Trigonal La2CHI from first principles

This crystal was derived from Y2CHI (P3m1; itself made from Y2CI2 by substitution) by replacing Y by La.

VASP relaxed the cell in PBE+D3(BJ), with PBE PAW potentials (H, C, I, La), a 520 eV cutoff, Gaussian smearing of 0.02 eV. That geometry also served for the hybrid HSE06@PBE (GPAW) and r2SCAN (GPAW).

Computing times, on virtual CPUs of a shared server
Method | k-points | One run
PBE+D3(BJ) (VASP) | 8×8×3 | not given
r2SCAN (GPAW) | 8×8×3 | 15 min on 2 CPUs
HSE06@PBE (GPAW) | 5×5×2 | 1.7 min on 2 CPUs
One run is the wall time to compute the 5-atom cell from scratch, at fixed geometry with those k-points, plus any analysis of its bands, orbitals and charges, which differs between methods.

A machine-learned potential finds that this structure, once disturbed, distorts and gains at least 56 meV per atom. The HSE06@PBE k-mesh misses a band edge, which was reached by a step of 0.13 eV along the PBE+D3(BJ) bands. Spin-orbit coupling is left out of the properties listed below, though the crystal holds I. The formation energy's elemental references include diamond-cubic C and the I2 molecule. In PBE+D3(BJ), the conduction edge lies off the points of symmetry and was only roughly located, which at times puts the electron mass 10% or more off.

{"space_group": "P3m1 (No. 156)", "abc_angstrom": [3.987, 3.987, 8.529], "angles": [90, 90, 120], "sites": [["H", "1b", 0.3333, 0.6667, 0.7801], ["C", "1a", 0, 0, 0.9593], ["La", "1b", 0.3333, 0.6667, 0.0982], ["La", "1c", 0.6667, 0.3333, 0.7728], ["I", "1c", 0.6667, 0.3333, 0.3897]]}

At 0 K, PBE+D3(BJ) finds it unstable against strain.

Band gap (eV): PBE+D3(BJ) gives 1.13, HSE06@PBE gives 1.84, r2SCAN gives 1.30
Formation energy (eV/atom): PBE+D3(BJ) gives −0.768
Volume per atom (Å³): PBE+D3(BJ) gives 23.48
Harmonic-mean electron mass (m_e): PBE+D3(BJ) gives 1.227, r2SCAN gives 1.274

In PBE+D3(BJ) the gap is indirect; the valence edge is mainly C p and La d; the conduction edge is mainly La d. PBE+D3(BJ) in the program GPAW has no result, as it didn't converge within the allowed steps.